Crystal record: PrMnCo8Ge2 (I41/amd)

The starting structure is that of ErCo9Si2 (I41/amd), with Er replaced by Pr, the Co on one of its sites replaced by Mn, and Si replaced by Ge.

Method
VASP relaxed the atoms and the lattice in PBE, with PBE PAW potentials (Mn_pv, Co, Ge_d, Pr_3), a 520 eV cutoff, Gaussian smearing of 0.1 eV and 5×5×5 k-points along the computed cell's own vectors. The spins are collinear and spin–orbit coupling is left out, so no moment has an orbital part. An atom's moment is the part within a sphere round it, so the atoms' moments needn't add up to the cell's. In a test, such moments on V to Ni lay typically 0.2 to 0.4 μB from measured ordered moments.

Computing times, on virtual CPUs of a shared server
Method | k-points | Work | Runs | Total CPU time
PBE (VASP) | 5×5×5 | 1 cell of 24 atoms, relaxed | 2 | 1.7 h
A total includes any relaxation, mostly from another method's geometry, and further runs for band edges, spin states, other properties or references, whose cells and meshes can differ.

The 4f electrons of Pr are frozen in the core, as in Pr³⁺, so no computed moment includes theirs. By Hund's rules the free ion has 3.2 μB, from spin and orbit together, and a crystal's field can lower that. The PBE formation energy is against the pure elements, each relaxed by the same method, and has no fitted corrections. In a test on known compounds, such values lay typically 0.05 eV per atom from measured enthalpies, and over 0.18 in one case of ten. It doesn't show whether the crystal is stable against other compounds.

Structure
The crystal is tetragonal, I41/amd (No. 141, origin choice 1), with a = 9.904 Å, c = 6.451 Å. These and the sites are of the conventional cell, and the computed one has 24 atoms.

Element | Site | Position | Spin moment in PBE, without the 4f electrons of Pr (μB)
Mn | 4a | 0, 0, 0 | 2.96
Co | 32i | 0.2091, 0.1251, 0.1922 | 1.22
Ge | 8c | 0, 1/4, 0.1250 | −0.10
Pr | 4b | 0, 0, 1/2 | −0.17

Results
Net spin moment of the 24-atom cell, without the 4f electrons of Pr: PBE gives 24.18 μB
Formation energy: PBE gives −0.149 eV/atom
Volume: PBE gives 13.18 Å³ per atom

In PBE the state given has parallel spins, and no gap or one of under 0.1 eV. Its spins started with sizes of 4 μB on Mn and 2.5 μB on Co. The crystal was relaxed from a start with parallel spins. No other order was tried, so the true one is left open. The relaxation kept the symmetry of the atoms and their starting spins. Any distortions of under 0.02 Å were then averaged out.